Relaxed structures: TiCo2Al

In TiCo2Al, a fraction x of the Ti atoms was replaced by Nb. Every composition used one cell of 16 atoms with 4 of these sites, and the atoms and the lattice relaxed.

TiCo2Al (Fm-3m), spin-polarized, relaxed in PBEsol (VASP):
{"group": "Fm-3m", "cell": {"a": 5.758}, "sites": [["Al", "4b", 0, 0, 0.5], ["Co", "8c", 0.25, 0.25, 0.25], ["Ti", "4a", 0, 0, 0]]}

TiNbCo4Al2 (P4/mmm), spin-polarized, relaxed in PBEsol (VASP):
{"group": "P4/mmm", "cell": {"a": 4.122, "c": 5.825}, "sites": [["Al", "1b", 0, 0, 0.5], ["Al", "1c", 0.5, 0.5, 0], ["Co", "4i", 0, 0.5, 0.2523], ["Nb", "1a", 0, 0, 0], ["Ti", "1d", 0.5, 0.5, 0.5]]}
